Relaxed structures from a DFT study of interstitial Ta in AlP (F-43m)

They can include metastable forms and reference structures, such as a clean host or a free molecule. Learned potentials proposed many of the starting structures, and made any amorphous part.

A periodic cell (Al27P27Ta, charge +3, net moment 2 μB), relaxed in r2SCAN:
55
Lattice="-8.2175 0 8.2175 0 8.2175 8.2175 -8.2175 8.2175 0" pbc="T T T"
Al -2.704 2.701 0.025
Al -5.505 5.487 0.022
Al -8.204 8.213 0.015
Al -8.192 5.489 2.716
Al -10.92 8.207 2.729
Al -5.493 8.215 2.73
Al -8.223 10.916 2.732
Al -5.457 2.731 2.761
Al -2.741 5.459 2.764
P -4.098 4.095 4.122
P -6.824 6.831 4.117
P -9.587 9.577 4.125
Al -8.222 8.182 5.432
Al -8.188 2.698 5.514
Al -5.454 5.459 5.48
Al -13.709 8.206 5.514
Al -2.7 8.217 5.515
Al -10.956 10.947 5.483
Al -8.22 13.706 5.529
Al -10.807 5.595 5.612
Al -5.686 10.843 5.696
P -6.823 4.098 6.849
P -4.088 6.832 6.847
P -9.508 6.885 6.935
P -12.317 9.579 6.85
P -9.582 12.304 6.856
P -6.926 9.453 6.952
Al -8.206 5.396 8.231
Al -11.013 8.183 8.217
Al -5.402 8.184 8.245
Al -13.706 10.918 8.218
Al -8.208 10.979 8.233
Al -10.906 13.706 8.22
P -6.909 6.889 9.526
P -9.493 9.454 9.513
P -9.589 4.098 9.613
P -12.325 6.829 9.614
P -15.059 9.584 9.598
P -4.097 9.58 9.61
P -12.295 12.305 9.633
P -6.832 12.304 9.604
P -9.568 15.063 9.595
Al -5.603 5.594 10.843
Al -10.731 10.85 10.764
Al -8.194 8.185 11.031
P -9.589 6.831 12.345
P -6.825 9.578 12.337
P -12.316 9.676 12.341
Ta -12.318 12.266 12.341
P -9.601 12.305 12.322
P -12.315 15.005 12.338
P -15.029 12.304 12.359
P -12.337 12.302 15.041
P -9.568 9.583 15.084
P -15.061 15.062 15.084

A periodic cell (Al27P27Ta, charge +1, net moment 2 μB), relaxed in r2SCAN:
55
Lattice="-8.2175 0 8.2175 0 8.2175 8.2175 -8.2175 8.2175 0" pbc="T T T"
Al -0.014 2.72 2.731
Al -2.76 5.464 2.738
P -4.12 4.088 4.101
P -6.851 6.829 4.082
P -9.605 9.57 4.095
Al -8.224 8.193 5.422
Al -2.751 2.719 5.469
Al -5.482 5.464 5.46
Al -8.229 13.683 5.5
Al -10.832 5.558 5.608
Al -5.649 10.859 5.601
P -6.851 4.091 6.824
P -4.101 6.826 6.826
P -12.343 9.57 6.832
P -9.598 12.304 6.839
P -9.527 6.892 6.909
P -6.909 9.49 6.904
Al -5.49 2.721 8.207
Al -8.222 5.412 8.216
Al -11.015 8.192 8.212
Al -5.433 8.182 8.214
Al -0.011 8.218 8.21
Al -2.75 10.937 8.204
Al -8.226 10.961 8.209
Al -10.937 13.682 8.208
Al -5.517 13.683 8.202
P -6.907 6.878 9.529
P -9.53 9.489 9.524
P -9.613 4.091 9.588
P -12.356 6.829 9.587
P -15.081 9.593 9.575
P -4.111 9.572 9.587
P -12.311 12.32 9.569
P -6.857 12.307 9.581
P -9.59 15.065 9.567
Al -5.61 5.527 10.83
Al -10.835 10.853 10.787
Al -13.716 8.228 10.939
Al -8.237 13.682 10.922
Al -10.958 16.399 10.944
Al -8.223 8.182 11.002
Al -5.487 10.936 10.951
P -9.611 6.827 12.336
P -12.337 9.632 12.315
P -6.853 9.572 12.326
P -15.088 12.322 12.342
Ta -12.341 12.325 12.314
P -9.625 12.319 12.305
P -12.325 15.018 12.329
Al -10.963 8.225 13.691
Al -8.236 10.937 13.687
Al -13.713 16.399 13.696
P -12.348 12.321 15.034
P -9.6 9.585 15.057
P -15.088 15.065 15.065

A periodic cell (Al27P27Ta, charge -1), relaxed in r2SCAN:
55
Lattice="-8.2175 0 8.2175 0 8.2175 8.2175 -8.2175 8.2175 0" pbc="T T T"
Al -2.74 5.478 2.741
Al -8.189 10.959 2.769
P -4.108 4.103 4.113
P -6.843 6.838 4.087
P -9.589 9.588 4.106
Al -8.212 8.201 5.442
Al -5.48 5.479 5.481
Al -10.948 10.951 5.49
Al -10.877 5.573 5.564
Al -5.572 10.855 5.575
P -6.838 4.084 6.841
P -4.085 6.836 6.843
P -12.334 9.587 6.849
P -9.54 6.882 6.898
P -6.889 9.526 6.898
P -9.583 12.335 6.853
Al -8.223 0.014 8.215
Al -8.215 5.424 8.222
Al -10.996 8.201 8.225
Al -5.432 8.201 8.221
Al -13.67 10.958 8.248
Al -8.214 10.983 8.223
Al -10.948 13.68 8.248
P -6.89 6.882 9.547
P -9.538 9.526 9.547
P -9.596 4.085 9.6
P -12.351 6.837 9.595
P -15.068 9.596 9.588
P -4.097 9.59 9.596
P -12.311 12.342 9.603
P -6.849 12.34 9.589
P -9.582 15.086 9.579
Al -5.555 5.57 10.882
Al -10.864 10.857 10.861
Al -13.69 8.24 10.965
Al -8.216 8.201 11.004
Al -5.486 10.954 10.952
Al -8.248 13.686 10.951
Al -10.961 16.409 10.97
P -12.334 9.603 12.32
P -6.843 9.59 12.34
P -15.048 12.342 12.342
Ta -12.328 12.34 12.327
P -9.606 12.35 12.307
P -12.326 15.063 12.33
P -9.592 6.836 12.352
Al -10.971 8.24 13.683
Al -8.247 10.965 13.67
Al -16.405 13.679 13.705
Al -13.686 16.408 13.694
P -9.596 9.6 15.058
P -12.346 12.349 15.053
P -15.076 15.086 15.073
Al -10.983 10.964 16.41
Al -13.705 13.686 16.408

A periodic cell (Al27P27Ta, charge +5), relaxed in r2SCAN with forces of up to 0.19 eV/Å left:
55
Lattice="-8.2175 0 8.2175 0 8.2175 8.2175 -8.2175 8.2175 0" pbc="T T T"
Al -0.107 0.102 0.109
Al -2.638 2.632 0.106
Al -5.47 5.482 0.256
Al -2.632 0.104 2.635
Al -0.105 2.63 2.639
Al -5.464 2.761 2.764
Al -8.19 5.483 2.772
Al -2.762 5.458 2.764
Al -5.491 8.188 2.771
P -4.113 4.114 4.116
P -6.839 6.837 4.123
P -9.585 9.584 4.154
Al -5.48 0.256 5.478
Al -8.196 2.76 5.493
Al -2.763 2.761 5.47
Al -10.709 5.48 5.492
Al -5.478 5.468 5.482
Al -0.254 5.485 5.471
Al -8.19 8.187 5.472
Al -2.767 8.19 5.492
Al -5.48 10.71 5.481
P -6.846 4.113 6.845
P -4.118 6.839 6.84
P -9.559 6.884 6.891
P -12.292 9.617 6.887
P -6.878 9.561 6.881
P -9.613 12.299 6.877
Al -5.493 2.761 8.197
Al -8.196 5.459 8.198
Al -2.769 5.484 8.193
Al -10.94 8.237 8.239
Al -5.466 8.188 8.193
Al -8.226 10.95 8.228
P -9.588 4.138 9.59
P -12.288 6.885 9.621
P -6.892 6.888 9.558
P -15.027 9.585 9.594
P -9.591 9.609 9.587
P -4.147 9.584 9.586
P -12.303 12.299 9.565
P -6.875 12.298 9.616
P -9.588 15.016 9.591
Al -5.493 5.483 10.709
Al -8.24 8.24 10.938
Al -10.952 10.95 10.951
P -9.62 6.888 12.286
P -12.3 9.562 12.3
P -6.887 9.619 12.288
P -15.057 12.323 12.342
P -9.564 12.298 12.302
P -12.334 15.046 12.342
Ta -13.698 13.692 13.702
P -9.592 9.585 15.03
P -12.334 12.321 15.061
P -15.06 15.047 15.063

A periodic cell (Al27P27Ta, net moment 1 μB), relaxed in r2SCAN:
55
Lattice="-8.2175 0 8.2175 0 8.2175 8.2175 -8.2175 8.2175 0" pbc="T T T"
Al -2.758 5.467 2.735
Al -8.218 10.943 2.749
P -4.12 4.089 4.101
P -6.85 6.825 4.079
P -9.603 9.573 4.098
Al -8.236 8.175 5.426
Al -5.482 5.467 5.466
Al -10.875 5.556 5.542
Al -10.964 10.938 5.476
Al -8.212 13.672 5.492
Al -5.641 10.86 5.609
P -6.846 4.084 6.827
P -4.091 6.824 6.83
P -12.347 9.575 6.835
P -9.593 12.309 6.845
P -9.555 6.857 6.887
P -6.914 9.477 6.9
Al -8.227 5.408 8.211
Al -11.018 8.177 8.202
Al -5.437 8.175 8.217
Al -13.692 10.948 8.225
Al -8.228 10.95 8.211
Al -2.764 10.948 8.193
Al -10.941 13.672 8.23
Al -5.516 13.674 8.188
P -6.901 6.858 9.535
P -9.542 9.478 9.523
P -9.611 4.083 9.591
P -12.365 6.825 9.586
P -15.077 9.595 9.58
P -4.109 9.574 9.582
P -12.307 12.313 9.593
P -6.863 12.311 9.574
P -9.587 15.075 9.567
Al -10.812 10.864 10.812
Al -5.579 5.551 10.876
Al -5.491 10.939 10.943
Al -8.243 13.679 10.925
Al -13.706 8.237 10.955
Al -8.221 8.175 10.995
Al -10.962 16.404 10.95
P -9.608 6.823 12.34
P -12.34 9.647 12.316
P -6.854 9.575 12.321
P -15.071 12.311 12.346
Ta -12.337 12.315 12.318
P -9.601 12.318 12.287
P -12.339 15.064 12.316
Al -10.972 8.237 13.678
Al -8.238 10.946 13.671
Al -13.71 16.405 13.687
P -12.371 12.315 15.042
P -9.601 9.595 15.051
P -15.09 15.074 15.064
Al -8.229 8.228 16.424

A periodic cell (Al27P27Ta, charge +2, net moment 3 μB), relaxed in r2SCAN:
55
Lattice="-8.2175 0 8.2175 0 8.2175 8.2175 -8.2175 8.2175 0" pbc="T T T"
Al -2.714 2.703 0.013
Al -5.489 5.478 0.013
Al -8.207 8.202 0.014
Al -8.208 5.477 2.732
Al -10.927 8.2 2.736
Al -5.486 8.2 2.734
Al -8.206 10.92 2.739
Al -5.462 2.728 2.758
Al -2.735 5.456 2.758
P -4.098 4.094 4.122
P -6.831 6.826 4.116
P -9.582 9.578 4.121
Al -8.205 8.198 5.442
Al -8.208 2.703 5.505
Al -5.462 5.456 5.484
Al -13.701 8.2 5.51
Al -2.71 8.2 5.51
Al -10.951 10.945 5.487
Al -8.206 13.695 5.513
Al -10.81 5.599 5.628
Al -5.602 10.803 5.626
P -6.83 4.088 6.853
P -4.093 6.825 6.854
P -9.501 6.903 6.937
P -6.905 9.499 6.932
P -12.317 9.578 6.854
P -9.582 12.313 6.855
Al -8.206 5.404 8.231
Al -10.996 8.198 8.232
Al -5.414 8.199 8.23
Al -13.699 10.92 8.23
Al -8.205 10.985 8.232
Al -10.924 13.695 8.231
P -6.914 6.907 9.523
P -9.506 9.499 9.531
P -9.584 4.088 9.609
P -12.321 6.826 9.607
P -15.058 9.57 9.597
P -4.095 9.578 9.608
P -12.309 12.312 9.628
P -6.831 12.315 9.607
P -9.572 15.057 9.596
Al -5.604 5.601 10.832
Al -10.812 10.803 10.834
Al -8.207 8.199 11.022
P -9.583 6.825 12.345
P -12.316 9.601 12.339
P -6.83 9.578 12.343
P -15.026 12.312 12.346
Ta -12.317 12.32 12.338
P -9.607 12.313 12.332
P -12.315 15.024 12.34
P -9.574 9.57 15.082
P -12.323 12.313 15.05
P -15.059 15.057 15.083

A periodic cell (Al27P27Ta, charge +4, net moment 1 μB), relaxed in r2SCAN with forces of up to 0.12 eV/Å left:
55
Lattice="-8.2175 0 8.2175 0 8.2175 8.2175 -8.2175 8.2175 0" pbc="T T T"
Al -0.097 0.089 0.095
Al -2.667 2.68 0.08
Al -5.489 5.499 0.234
Al -2.651 0.088 2.646
Al -0.086 2.667 2.658
Al -5.462 2.749 2.765
Al -8.193 5.476 2.767
Al -2.757 5.464 2.764
Al -5.489 8.192 2.764
P -4.115 4.115 4.115
P -6.842 6.838 4.118
P -9.584 9.586 4.142
Al -5.495 0.189 5.471
Al -8.198 2.75 5.499
Al -2.763 2.754 5.466
Al -10.729 5.495 5.474
Al -5.48 5.471 5.481
Al -0.206 5.507 5.475
Al -8.196 8.192 5.471
Al -2.761 8.195 5.495
Al -5.478 10.723 5.481
P -6.846 4.115 6.847
P -4.118 6.839 6.843
P -9.561 6.883 6.887
P -12.309 9.604 6.868
P -6.878 9.558 6.88
P -9.609 12.305 6.862
Al -5.495 2.752 8.197
Al -8.2 5.464 8.202
Al -2.764 5.479 8.194
Al -10.947 8.236 8.232
Al -5.466 8.195 8.198
Al -8.226 10.953 8.224
P -9.588 4.143 9.591
P -12.289 6.882 9.619
P -6.886 6.887 9.56
P -15.038 9.587 9.596
P -9.594 9.61 9.585
P -4.136 9.59 9.582
P -12.316 12.306 9.566
P -6.869 12.291 9.619
P -9.588 15.02 9.591
Al -5.489 5.504 10.75
Al -8.238 8.238 10.939
Al -10.955 10.954 10.951
P -9.615 6.888 12.293
P -12.296 9.557 12.3
P -6.883 9.61 12.297
P -15.05 12.281 12.347
P -9.559 12.291 12.308
P -12.284 15.035 12.325
Ta -13.702 13.697 13.694
P -9.598 9.592 15.045
P -12.336 12.312 15.058
P -15.074 15.037 15.116

A periodic cell (Al27P27Ta, charge +3, net moment 2 μB), relaxed in r2SCAN:
55
Lattice="-8.2175 0 8.2175 0 8.2175 8.2175 -8.2175 8.2175 0" pbc="T T T"
Ta -5.502 5.506 2.754
Al -8.219 10.96 2.76
P -4.138 4.111 4.101
P -9.633 9.611 4.099
P -6.949 6.873 4.191
Al -0.005 5.474 5.471
Al -2.762 8.224 5.491
Al -5.512 10.96 5.466
Al -8.319 8.326 5.567
Al -10.928 10.924 5.552
Al -5.575 5.538 5.682
P -12.377 9.611 6.848
P -6.896 4.077 6.886
P -9.613 6.845 6.867
P -4.114 6.874 6.879
P -6.85 9.61 6.88
P -9.618 12.368 6.854
Al -8.229 5.487 8.239
Al -2.784 5.473 8.247
Al -5.515 8.2 8.246
Al -0.029 8.224 8.219
Al -10.916 8.324 8.168
Al -8.307 10.931 8.164
Al -2.753 10.943 8.22
Al -13.716 10.963 8.257
P -12.286 6.859 9.534
P -9.578 4.076 9.572
P -6.868 6.843 9.605
P -15.105 9.586 9.587
P -9.591 9.613 9.624
P -4.104 9.555 9.574
P -12.354 12.33 9.602
P -6.862 12.316 9.615
P -9.635 15.095 9.574
Al -10.78 5.523 10.911
Al -5.503 5.472 10.969
Al -8.22 8.208 10.958
Al -13.735 8.323 10.979
Al -5.501 10.757 10.957
Al -11.004 10.963 10.963
Al -8.435 13.75 11.026
Al -10.996 16.415 10.985
P -12.343 9.587 12.346
P -15.089 12.33 12.336
P -12.354 15.056 12.337
P -9.586 6.878 12.356
P -6.888 9.567 12.362
P -9.639 12.296 12.361
Al -8.251 10.945 13.715
Al -10.986 13.705 13.7
Al -13.702 16.42 13.692
P -12.324 12.29 15.043
P -9.614 9.585 15.073
P -15.104 15.091 15.054
Al -13.662 13.733 16.256

A periodic cell (Al64P64Ta, charge +3, net moment 2 μB), relaxed in r2SCAN:
129
Lattice="-10.9567 0 10.9567 0 10.9567 10.9567 -10.9567 10.9567 0" pbc="T T T"
Al -0.013 0.019 0.013
Al -2.725 2.733 0.013
Al -5.449 5.46 0.018
Al -8.252 8.25 0.016
Al -2.724 0.02 2.725
Al -5.467 2.745 2.745
Al -0.013 2.733 2.725
Al -2.745 5.47 2.744
Al -10.953 8.231 2.742
Al -8.231 10.96 2.746
Al -8.213 5.487 2.754
Al -5.483 8.22 2.754
P -4.114 4.116 4.113
P -6.848 6.855 4.113
P -9.584 9.588 4.112
P -12.325 12.334 4.112
Al -0.022 5.459 5.45
Al -13.676 8.252 5.444
Al -5.45 0.018 5.45
Al -2.746 2.745 5.468
Al -8.213 2.756 5.482
Al -10.94 5.487 5.481
Al -5.482 5.485 5.481
Al -8.214 8.221 5.482
Al -2.757 8.221 5.481
Al -10.95 10.96 5.465
Al -5.483 10.954 5.482
P -6.848 4.117 6.847
P -9.582 6.854 6.847
P -4.115 6.855 6.846
P -12.321 9.588 6.848
P -6.848 9.593 6.847
P -9.576 12.338 6.847
P -12.333 15.078 6.848
P -15.073 12.331 6.85
Al -8.246 0.018 8.243
Al -10.95 2.745 8.227
Al -5.483 2.756 8.212
Al -13.673 5.46 8.245
Al -8.214 5.485 8.213
Al -2.756 5.487 8.212
Al -10.94 8.22 8.213
Al -5.483 8.221 8.213
Al -0.019 8.251 8.249
Al -13.668 10.986 8.191
Al -8.213 10.954 8.213
Al -2.746 10.96 8.231
Al -11.004 13.657 8.183
Al -16.293 8.367 8.347
Al -8.441 16.338 8.433
P -9.582 4.116 9.582
P -12.318 6.858 9.583
P -6.848 6.854 9.581
P -9.584 9.596 9.583
P -4.112 9.588 9.583
P -17.803 12.331 9.578
P -12.333 12.324 9.595
P -6.846 12.339 9.573
P -15.069 15.072 9.583
P -12.331 17.806 9.581
P -14.982 9.663 9.671
P -9.694 14.949 9.693
Al -5.483 5.487 10.94
Al -8.213 8.22 10.94
Al -10.949 10.954 10.948
Al -5.465 10.96 10.949
Al -13.709 13.704 10.944
Al -8.228 2.745 10.95
Al -10.951 5.469 10.951
Al -13.659 8.194 10.992
Al -2.743 8.231 10.953
Al -16.462 10.986 10.983
Al -8.182 13.657 11.002
Al -10.998 16.463 10.996
P -12.326 4.12 12.326
P -15.07 6.857 12.332
P -9.584 6.858 12.319
P -17.805 9.586 12.329
P -12.327 9.604 12.325
P -6.848 9.587 12.32
P -20.54 12.334 12.326
P -15.06 12.324 12.319
P -9.595 12.325 12.33
P -4.113 12.334 12.324
P -12.327 15.05 12.326
P -17.806 15.079 12.322
P -6.848 15.079 12.33
P -15.071 17.806 12.323
P -9.583 17.805 12.328
P -12.326 20.545 12.326
Al -16.47 13.657 13.65
Al -8.246 5.462 13.676
Al -10.994 8.194 13.659
Al -5.444 8.251 13.678
Al -13.705 10.954 13.702
Al -8.191 10.987 13.666
Al -10.945 13.705 13.707
Al -13.657 16.462 13.656
P -9.672 9.665 14.979
P -14.962 14.95 14.96
P -12.334 6.858 15.069
P -15.07 9.596 15.067
P -17.807 12.339 15.078
P -12.321 12.325 15.056
P -6.851 12.331 15.072
P -20.555 15.074 15.054
P -9.583 15.072 15.067
P -17.791 17.803 15.101
P -12.323 17.805 15.069
P -15.056 20.56 15.056
Al -16.213 16.341 16.219
Al -8.358 8.367 16.301
Al -19.202 13.711 16.41
Al -10.985 10.987 16.459
Al -13.65 13.657 16.468
P -12.332 9.588 17.802
P -15.077 12.338 17.805
P -9.58 12.331 17.8
P -12.321 15.078 17.803
P -17.806 15.172 17.805
P -20.513 17.802 17.817
Ta -17.806 17.761 17.805
P -15.095 17.803 17.791
P -17.805 20.503 17.803
Al -16.408 13.711 19.199
P -12.326 12.333 20.54
P -17.819 17.802 20.505
P -15.052 15.073 20.554
P -20.553 20.559 20.55

A periodic cell (Al64P64Ta, charge +1, net moment 2 μB), relaxed in r2SCAN:
129
Lattice="-10.9567 0 10.9567 0 10.9567 10.9567 -10.9567 10.9567 0" pbc="T T T"
Al -0.008 0.012 0.007
Al -2.734 2.74 0.006
Al -2.733 0.013 2.731
Al -5.474 2.741 2.744
Al -8.217 5.481 2.743
Al -2.745 5.473 2.743
Al -10.959 8.226 2.738
Al -5.485 8.217 2.742
Al -8.226 10.959 2.741
P -4.113 4.113 4.114
P -6.85 6.85 4.11
P -9.585 9.587 4.11
P -12.326 12.335 4.109
Al -8.215 2.735 5.482
Al -2.744 2.739 5.476
Al -10.954 5.481 5.48
Al -5.484 5.48 5.482
Al -0.005 5.477 5.471
Al -8.216 8.219 5.48
Al -2.745 8.218 5.484
Al -10.954 10.959 5.469
Al -5.484 10.965 5.484
P -6.849 4.106 6.847
P -9.587 6.85 6.847
P -4.113 6.85 6.848
P -12.329 9.58 6.835
P -6.85 9.593 6.847
P -15.071 12.319 6.846
P -9.578 12.338 6.837
P -12.33 15.071 6.846
Al -10.953 2.74 8.222
Al -5.483 2.735 8.214
Al -13.706 5.48 8.224
Al -8.215 5.48 8.213
Al -2.747 5.481 8.216
Al -10.955 8.218 8.211
Al -5.482 8.22 8.214
Al -13.665 10.977 8.194
Al -8.213 10.965 8.211
Al -2.745 10.959 8.225
Al -10.98 13.673 8.195
Al -10.966 19.178 8.246
Al -16.292 8.33 8.364
Al -8.387 16.351 8.351
P -9.582 4.112 9.583
P -12.325 6.848 9.582
P -6.849 6.851 9.583
P -9.577 9.586 9.573
P -4.111 9.587 9.584
P -17.808 12.318 9.581
P -12.323 12.326 9.592
P -6.838 12.337 9.577
P -15.074 15.067 9.58
P -12.336 17.803 9.592
P -14.983 9.659 9.669
P -9.656 14.991 9.664
Al -16.428 5.48 10.948
Al -10.942 10.948 10.945
Al -13.706 13.7 10.946
Al -8.242 19.177 10.947
Al -8.22 2.739 10.952
Al -10.954 5.472 10.951
Al -5.481 5.481 10.95
Al -13.661 8.196 10.991
Al -8.213 8.219 10.951
Al -2.74 8.224 10.956
Al -16.457 10.977 10.987
Al -5.471 10.958 10.951
Al -8.192 13.669 10.984
Al -10.985 16.451 10.986
P -12.327 4.118 12.326
P -15.071 6.848 12.327
P -9.585 6.848 12.319
P -17.817 9.579 12.324
P -12.322 9.601 12.33
P -6.837 9.581 12.324
P -20.544 12.334 12.326
P -15.06 12.326 12.329
P -9.587 12.322 12.329
P -4.112 12.333 12.324
P -12.324 15.047 12.327
P -17.808 15.072 12.324
P -6.842 15.075 12.325
P -15.062 17.804 12.317
P -9.588 17.807 12.331
P -12.329 20.551 12.325
Al -10.962 2.742 13.691
Al -8.225 5.478 13.694
Al -10.981 8.197 13.671
Al -13.707 10.947 13.71
Al -8.192 10.97 13.674
Al -16.457 13.672 13.672
Al -10.944 13.697 13.708
Al -13.665 16.451 13.665
Al -16.406 19.179 13.69
P -9.647 9.641 15.004
P -14.985 14.988 14.993
P -12.333 6.849 15.068
P -15.079 9.586 15.075
P -17.815 12.338 15.075
P -12.323 12.322 15.064
P -6.843 12.319 15.073
P -20.552 15.08 15.058
P -9.58 15.069 15.074
P -17.783 17.807 15.058
P -12.324 17.807 15.065
P -15.059 20.556 15.054
Al -8.35 8.288 16.308
Al -16.298 16.344 16.267
Al -19.182 13.73 16.427
Al -13.707 19.177 16.412
Al -16.426 21.895 16.43
Al -10.979 10.969 16.459
Al -13.667 13.668 16.46
P -12.33 9.582 17.815
P -15.075 12.337 17.815
P -9.581 12.318 17.809
P -17.802 15.131 17.804
P -12.329 15.075 17.811
P -20.558 17.808 17.824
Ta -17.809 17.809 17.802
P -15.1 17.812 17.8
P -17.792 20.504 17.817
Al -16.429 13.726 19.18
Al -19.181 21.894 19.183
P -12.329 12.333 20.542
P -17.808 17.813 20.514
P -15.06 15.073 20.55
P -20.557 20.553 20.55

A periodic cell (Al64P64Ta, charge -1), relaxed in r2SCAN:
129
Lattice="-10.9567 0 10.9567 0 10.9567 10.9567 -10.9567 10.9567 0" pbc="T T T"
Al -0.002 0.003 0.001
Al -2.739 0.004 2.737
Al -2.741 5.477 2.741
Al -5.484 8.215 2.73
Al -8.221 10.952 2.738
P -4.107 4.104 4.108
P -6.849 6.844 4.107
P -9.59 9.585 4.106
P -12.323 12.329 4.106
Al -5.477 5.473 5.478
Al -8.221 8.215 5.475
Al -2.729 8.213 5.483
Al -10.958 10.951 5.475
Al -5.481 10.961 5.48
Al -13.695 13.69 5.481
P -6.848 4.104 6.848
P -9.588 6.845 6.847
P -4.107 6.844 6.848
P -12.33 9.579 6.832
P -6.848 9.583 6.848
P -15.067 12.323 6.843
P -9.584 12.322 6.833
P -12.326 15.062 6.845
Al -8.219 5.473 8.219
Al -10.967 8.215 8.212
Al -5.475 8.214 8.22
Al -13.68 10.962 8.197
Al -8.217 10.961 8.214
Al -2.738 10.951 8.22
Al -16.435 13.685 8.219
Al -10.97 13.669 8.2
Al -13.686 16.434 8.222
Al -16.348 8.315 8.308
Al -8.321 16.333 8.32
P -9.589 4.104 9.589
P -12.332 6.835 9.577
P -6.848 6.845 9.588
P -15.013 9.632 9.639
P -9.579 9.576 9.578
P -4.106 9.584 9.589
P -17.81 12.322 9.585
P -12.327 12.318 9.591
P -6.835 12.323 9.581
P -9.64 15.002 9.642
P -15.068 15.068 9.584
P -12.325 17.811 9.589
Al -10.948 10.941 10.949
Al -10.955 5.476 10.955
Al -13.68 8.192 10.972
Al -8.213 8.214 10.966
Al -16.455 10.962 10.973
Al -5.476 10.95 10.957
Al -19.172 13.69 10.957
Al -13.701 13.695 10.951
Al -8.198 13.669 10.972
Al -16.432 16.434 10.965
Al -10.97 16.449 10.972
Al -13.693 19.169 10.96
P -12.328 4.112 12.325
P -15.075 6.836 12.322
P -9.577 6.834 12.331
P -17.82 9.579 12.323
P -12.325 9.583 12.326
P -6.833 9.577 12.33
P -20.547 12.33 12.329
P -15.061 12.318 12.326
P -9.59 12.319 12.328
P -4.109 12.33 12.32
P -17.807 15.062 12.326
P -12.326 15.057 12.326
P -6.844 15.064 12.325
P -15.064 17.81 12.327
P -9.588 17.813 12.325
P -12.328 20.549 12.326
Al -10.953 2.747 13.7
Al -10.97 8.192 13.681
Al -13.703 10.94 13.705
Al -8.195 10.962 13.681
Al -16.453 13.668 13.682
Al -10.95 13.695 13.703
Al -5.48 13.691 13.696
Al -19.149 16.44 13.726
Al -13.68 16.449 13.682
Al -8.222 16.435 13.686
Al -16.428 19.162 13.726
Al -10.96 19.171 13.693
P -9.636 9.63 15.016
P -15.01 15.001 15.011
P -12.321 6.835 15.075
P -15.074 9.576 15.074
P -17.819 12.322 15.069
P -12.325 12.318 15.062
P -6.841 12.321 15.069
P -20.545 15.072 15.063
P -9.584 15.069 15.07
P -17.792 17.814 15.081
P -12.327 17.813 15.065
P -15.06 20.561 15.056
Al -8.304 8.311 16.349
Al -16.334 16.334 16.329
Al -19.167 13.724 16.441
Al -8.218 13.685 16.435
Al -10.966 16.436 16.432
Al -13.728 19.167 16.428
Al -16.441 21.885 16.446
Al -10.971 10.962 16.456
Al -13.681 13.669 16.453
Al -21.883 16.44 16.46
P -12.322 9.577 17.819
P -15.07 12.323 17.817
P -9.583 12.321 17.811
P -17.81 15.084 17.799
P -12.328 15.064 17.809
P -20.526 17.814 17.818
Ta -17.804 17.797 17.805
P -15.086 17.82 17.787
P -17.804 20.532 17.805
Al -13.73 16.445 19.147
Al -16.448 13.725 19.161
Al -10.957 13.691 19.172
Al -21.883 19.162 19.18
Al -19.164 21.885 19.168
P -12.331 12.33 20.545
P -15.069 15.073 20.54
P -17.822 17.819 20.526
P -20.553 20.56 20.549
Al -13.704 13.705 21.906
Al -16.461 16.444 21.881
Al -19.182 19.167 21.883
